Relaxed structures: NiAs

In NiAs, every As atom was replaced by S or Bi. Each began in the structure of NiAs, and the atoms and the lattice relaxed within its symmetry.

NiAs (P63/mmc), relaxed in PBE (VASP):
{"group": "P6_3/mmc", "cell": {"a": 3.65, "c": 5.042}, "sites": [["As", "2c", "1/3", "2/3", 0.25], ["Ni", "2a", 0, 0, 0]]}

NiAs (P63/mmc), relaxed in revPBE (Quantum ESPRESSO):
{"group": "P6_3/mmc", "cell": {"a": 3.677, "c": 5.086}, "sites": [["As", "2c", "1/3", "2/3", 0.25], ["Ni", "2a", 0, 0, 0]]}

NiAs (P63/mmc), relaxed in r2SCAN+rVV10 (VASP):
{"group": "P6_3/mmc", "cell": {"a": 3.594, "c": 4.992}, "sites": [["As", "2c", "1/3", "2/3", 0.25], ["Ni", "2a", 0, 0, 0]]}

NiS (P63/mmc), relaxed in PBE (VASP):
{"group": "P6_3/mmc", "cell": {"a": 3.449, "c": 5.192}, "sites": [["Ni", "2a", 0, 0, 0], ["S", "2c", "1/3", "2/3", 0.25]]}

NiS (P63/mmc), relaxed in revPBE (Quantum ESPRESSO):
{"group": "P6_3/mmc", "cell": {"a": 3.466, "c": 5.243}, "sites": [["Ni", "2a", 0, 0, 0], ["S", "2c", "1/3", "2/3", 0.25]]}

NiS (P63/mmc), relaxed in r2SCAN+rVV10 (VASP):
{"group": "P6_3/mmc", "cell": {"a": 3.403, "c": 5.199}, "sites": [["Ni", "2a", 0, 0, 0], ["S", "2c", "1/3", "2/3", 0.25]]}

NiBi (P63/mmc), relaxed in PBE (VASP):
{"group": "P6_3/mmc", "cell": {"a": 4.179, "c": 5.26}, "sites": [["Bi", "2c", "1/3", "2/3", 0.25], ["Ni", "2a", 0, 0, 0]]}

NiBi (P63/mmc), relaxed in revPBE (Quantum ESPRESSO):
{"group": "P6_3/mmc", "cell": {"a": 4.209, "c": 5.285}, "sites": [["Bi", "2c", "1/3", "2/3", 0.25], ["Ni", "2a", 0, 0, 0]]}

NiBi (P63/mmc), relaxed in r2SCAN+rVV10 (VASP):
{"group": "P6_3/mmc", "cell": {"a": 4.103, "c": 5.224}, "sites": [["Bi", "2c", "1/3", "2/3", 0.25], ["Ni", "2a", 0, 0, 0]]}

NiS (P63/mmc), held on the lattice of NiAs, spin-polarized, relaxed in PBE (VASP):
{"group": "P6_3/mmc", "cell": {"a": 3.65, "c": 5.042}, "sites": [["Ni", "2a", 0, 0, 0], ["S", "2c", "1/3", "2/3", 0.25]]}

NiS (P63/mmc), held on the lattice of NiAs, spin-polarized, relaxed in revPBE (Quantum ESPRESSO):
{"group": "P6_3/mmc", "cell": {"a": 3.676, "c": 5.086}, "sites": [["Ni", "2a", 0, 0, 0], ["S", "2c", "1/3", "2/3", 0.25]]}

NiS (P63/mmc), held on the lattice of NiAs, spin-polarized, relaxed in r2SCAN+rVV10 (VASP) (doubtful):
{"group": "P6_3/mmc", "cell": {"a": 3.594, "c": 4.992}, "sites": [["Ni", "2a", 0, 0, 0], ["S", "2c", "1/3", "2/3", 0.25]]}
